Crystal record: La2VO5 (I4/m)

The starting structure is that of La2ReO5 (I4/m), with Re replaced by V.

Method
VASP relaxed the atoms and the lattice in PBE+U, with PBE PAW potentials (O, V_pv, La), a 520 eV cutoff, Gaussian smearing of 0.05 eV, U = 3.25 eV on V d and 5×5×5 k-points along the computed cell's own vectors. r2SCAN was run once at that geometry, with no U, from the same starting spins. The spins are collinear and spin–orbit coupling is left out, so no moment has an orbital part. An atom's moment is the part within a sphere round it, so the atoms' moments needn't add up to the cell's. In a test, a search of spin orders like the one below ended with antiparallel spins for three in four known antiferromagnets, and with parallel ones for seven in eight ferromagnets.

Computing times, on virtual CPUs of a shared server
Method | k-points | Work | Runs | Total CPU time
PBE+U (VASP) | 5×5×5 | 1 cell of 16 atoms, relaxed | 8 | 2.2 h
r2SCAN (VASP) | 5×5×5 | 1 cell of 16 atoms, fixed geometry | 1 | 50 min
A total includes any relaxation, mostly from another method's geometry, and further runs for band edges, spin states, other properties or references, whose cells and meshes can differ.

The PBE+U formation energy is against the pure elements, each relaxed by the same method but with no U on V. It includes the fitted corrections of Wang et al. (2021) that the Materials Project uses: −0.687 eV for each O and −1.700 eV for each V. In a test on known compounds, such values lay typically 0.05 eV per atom from measured enthalpies, and over 0.18 in one case of ten. It doesn't show whether the crystal is stable against other compounds.

Structure
The crystal is tetragonal (I4/m). Its 16-atom cell in POSCAR format:
La2VO5
1.0
-4.4456 4.4456 3.0302
4.4456 -4.4456 3.0302
4.4456 4.4456 -3.0302
O V La
10 2 4
Direct
0.4472 0.1723 0.0927
0.3545 0.4472 0.2748
0.1723 0.0796 0.7252
0.0796 0.3545 0.9073
0.5528 0.8277 0.9073
0.6455 0.5528 0.7252
0.75 0.25 0.5
0.25 0.75 0.5
0.9204 0.6455 0.0927
0.8277 0.9204 0.2748
0.2172 0.2172 0
0.7828 0.7828 0
0.6114 0.1794 0.7908
0.8206 0.6114 0.432
0.1794 0.3886 0.568
0.3886 0.8206 0.2092

Spin moments in μB, in the same order of atoms:
PBE+U: −0.02 −0.02 −0.02 −0.02 0.02 0.02 0.00 0.00 0.02 0.02 0.36 −0.36 0.00 0.00 0.00 0.00
r2SCAN: 0.00 0.00 0.00 0.00 0.00 0.00 0.00 0.00 0.00 0.00 0.00 0.00 0.00 0.00 0.00 0.00

Results
Property | Method and value
Net spin moment of the 16-atom cell | PBE+U gives 0.00 μB, r2SCAN gives 0.00 μB
Formation energy | PBE+U gives −3.325 eV/atom
Volume | PBE+U gives 14.97 Å³ per atom

In PBE+U the state given has antiparallel spins that cancel, and a gap at the computed k-points. Its spins started with sizes of 3 μB on V. The crystal was first relaxed from a start with parallel spins, and one other pattern of signs was then tried at that geometry. That lay 2 meV per atom of V below the first state, so it was relaxed in its turn and is the one given. The first had no atom with a moment of 0.1 μB or more, with a net moment of 0.00 μB for this cell. So small a difference leaves the true order open. The relaxation kept the symmetry of the atoms and their starting spins. Any distortions of under 0.02 Å were then averaged out.